CrWB8 (Pmn21)

CrWB8 was built from CrB4 (Pnnm) by making a 2 + 2 superlattice of Cr and W (010) planes.

How was it computed?
VASP relaxed the cell in r2SCAN, with PBE PAW potentials (B, Cr, W_sv), a 520 eV cutoff, Gaussian smearing of 0.1 eV. A copy was also relaxed with PBEsol (VASP) and the machine-learned potential PET-OMat-S.

Computing times, on virtual CPUs of a shared Intel Xeon server
Method | k-points | One run
r2SCAN (VASP) | 11×7×3 | not given
r2SCAN (GPAW) | 11×7×3 | 3.2 min on 8 CPUs
PBEsol (VASP) | 11×7×3 | not given
r2SCAN+rVV10 (VASP) | 11×7×3 | not given
rMGGAC (VASP) | 11×7×3 | not given
HSE06 (VASP) | 12×8×4 | not given
PET-OMat-S | n/a | under 1 s on 1 CPU
One run is the wall time to compute the 20-atom cell from scratch, at fixed geometry with those k-points, plus any analysis of its bands, orbitals and charges, which differs between methods. HSE06 (VASP) takes its exact exchange from every second k-point along each axis.

The properties listed below are for a state with no moment on Cr. The density of states is a broadened average over interpolated bands, and can be 20% or more from the value at the Fermi level itself.

What does the calculation predict?
Formation energy (eV/atom): r2SCAN gives −0.167, PBEsol gives −0.235, PET-OMat-S gives −0.167
Volume per atom (Å³): r2SCAN gives 8.00, PBEsol gives 7.91, PET-OMat-S gives 8.04
Bulk modulus (GPa): PET-OMat-S gives 259
Density of states within 0.4 eV of E_F (states/eV per atom): r2SCAN gives 0.11, PBEsol gives 0.12

It has no band gap in r2SCAN, and the states at the Fermi level are mainly Cr d and W d. It has none in HSE06 either.

What is known of its stability?
At 0 K, PET-OMat-S finds no imaginary vibration in a supercell of 80 atoms.

Where are the atoms?
The crystal is orthorhombic (Pmn21). Its primitive cell in extended XYZ format, in Å:
20
Lattice="2.9234 0 0 0 4.8663 0 0 0 11.2432" pbc="T T T"
B 0 3.999 2.014
B 0 3.965 7.567
B 0 0.869 3.731
B 0 0.913 9.19
B 1.462 1.566 0.796
B 1.462 1.532 6.487
B 1.462 3.346 4.864
B 1.462 3.302 10.323
B 0 3.902 3.82
B 0 3.841 9.282
B 0 0.954 1.929
B 0 1.021 7.473
B 1.462 1.408 4.772
B 1.462 1.469 10.234
B 1.462 3.387 0.881
B 1.462 3.454 6.581
W 0 4.866 11.204
W 1.462 2.432 2.85
Cr 0 0.001 5.664
Cr 1.462 2.434 8.39